Relaxed structures: RbAuC2

Superlattices of RbAuC2 and RbAgC2 were built with (001) interfaces. Each has n planes of Au and then n of Ag, and n was varied. Each stands free: its atoms and lattice relaxed, so the two kinds of layer share one in-plane lattice. The two pure crystals are given unstrained, in the same structure.

RbAuC2 (P42/mmc), relaxed in HSE06 (VASP):
{"group": "P4_2/mmc", "cell": {"a": 5.181, "c": 8.367}, "sites": [["Au", "2b", 0.5, 0.5, 0], ["C", "4k", 0.1192, 0.5, 0.5], ["Rb", "2e", 0, 0, 0.25]]}

RbAuC2 (P42/mmc), relaxed in PBEsol (VASP):
{"group": "P4_2/mmc", "cell": {"a": 5.15, "c": 7.962}, "sites": [["Au", "2b", 0.5, 0.5, 0], ["C", "4k", 0.1211, 0.5, 0.5], ["Rb", "2e", 0, 0, 0.25]]}

Rb2AgAuC4 (Pmmm), 1 + 1 superlattice, relaxed in PBEsol (VASP):
{"group": "Pmmm", "cell": {"a": 5.149, "b": 5.221, "c": 7.874}, "sites": [["Ag", "1f", 0.5, 0.5, 0], ["Au", "1h", 0.5, 0.5, 0.5], ["C", "2l", 0.1211, 0.5, 0.5], ["C", "2o", 0.5, 0.1195, 0], ["Rb", "2q", 0, 0, 0.2506]]}

Rb2AgAuC4 (Pmmm), 1 + 1 superlattice, relaxed in r2SCAN (VASP):
{"group": "Pmmm", "cell": {"a": 5.166, "b": 5.256, "c": 7.899}, "sites": [["Ag", "1f", 0.5, 0.5, 0], ["Au", "1h", 0.5, 0.5, 0.5], ["C", "2l", 0.1201, 0.5, 0.5], ["C", "2o", 0.5, 0.1181, 0], ["Rb", "2q", 0, 0, 0.2512]]}

Rb2AgAuC4 (P-4m2), 2 + 2 superlattice, relaxed in PBEsol (VASP):
{"group": "P-4m2", "cell": {"a": 5.18, "c": 15.772}, "sites": [["Ag", "2f", 0.5, 0.5, 0.1252], ["Au", "2f", 0.5, 0.5, 0.3742], ["C", "4k", 0.1201, 0.5, 0.1249], ["C", "4k", 0.1207, 0.5, 0.6257], ["Rb", "1a", 0, 0, 0], ["Rb", "1d", 0, 0, 0.5], ["Rb", "2e", 0, 0, 0.2494]]}

Rb2AgAuC4 (P-4m2), 2 + 2 superlattice, relaxed in r2SCAN (VASP):
{"group": "P-4m2", "cell": {"a": 5.205, "c": 15.834}, "sites": [["Ag", "2f", 0.5, 0.5, 0.1248], ["Au", "2f", 0.5, 0.5, 0.3744], ["C", "4k", 0.1189, 0.5, 0.1247], ["C", "4k", 0.1195, 0.5, 0.6256], ["Rb", "1a", 0, 0, 0], ["Rb", "1d", 0, 0, 0.5], ["Rb", "2e", 0, 0, 0.2494]]}
